In2BiTe (Cmcm)

The starting structure is a calculated one from the Alexandria database (agm005734453).

r2SCAN: meta-GGA DFT (our DFT code), gave the structure
PBEsol: plane-wave DFT (our DFT code), relaxed for itself
PET-OMat-S: machine-learned potential, relaxed for itself

Computing times, on virtual CPUs of a shared AMD EPYC server
Method | k-points | One run
r2SCAN (our DFT code) | 8×6×8 | 2.9 min on 1 CPU
r2SCAN (VASP) | 8×6×8 | not given
PBEsol (our DFT code) | 8×6×8 | 94 s on 1 CPU
r2SCAN+SOC (our DFT code) | 8×6×8 | 1.8 min on 4 CPUs
HSE06 (our DFT code) | 8×6×8 | 53 s on 16 CPUs
PET-OMat-S | n/a | under 1 s on 1 CPU
One run is the wall time to compute the 8-atom cell from scratch, at fixed geometry with those k-points, plus any analysis of its bands, orbitals and charges, which differs between methods.

The density of states is a broadened average over interpolated bands, and can be 20% or more from the value at the Fermi level itself.

The crystal is orthorhombic (Cmcm). Its primitive cell in extended XYZ format, in Å:
8
Lattice="0 -4.6739 0 -6.2211 0 0 0 -2.3369 -9.1462" pbc="T T T"
In -1.555 -3.505 -7.904
In -4.666 -3.505 -1.242
In -1.555 -1.168 -2.97
In -4.666 -5.842 -6.176
Te -1.555 -5.842 -5.884
Te -4.666 -1.168 -3.263
Bi -1.555 -3.505 -1.11
Bi -4.666 -3.505 -8.036

Property | r2SCAN | PBEsol | PET-OMat-S
Formation energy (eV/atom) | −0.175 | −0.079 | −0.118
Volume per atom (Å³) | 33.24 | 32.24 | 34.37
Bulk modulus (GPa) | n/a | n/a | 34
Density of states at E_F (states/eV per atom) | 0.29 | 0.30 | n/a
Highest phonon at Γ (cm⁻¹) | n/a | 136 | 129

It has no band gap in r2SCAN. It has none in HSE06 either.

At 0 K, PBEsol finds a vibration that is very soft or unstable.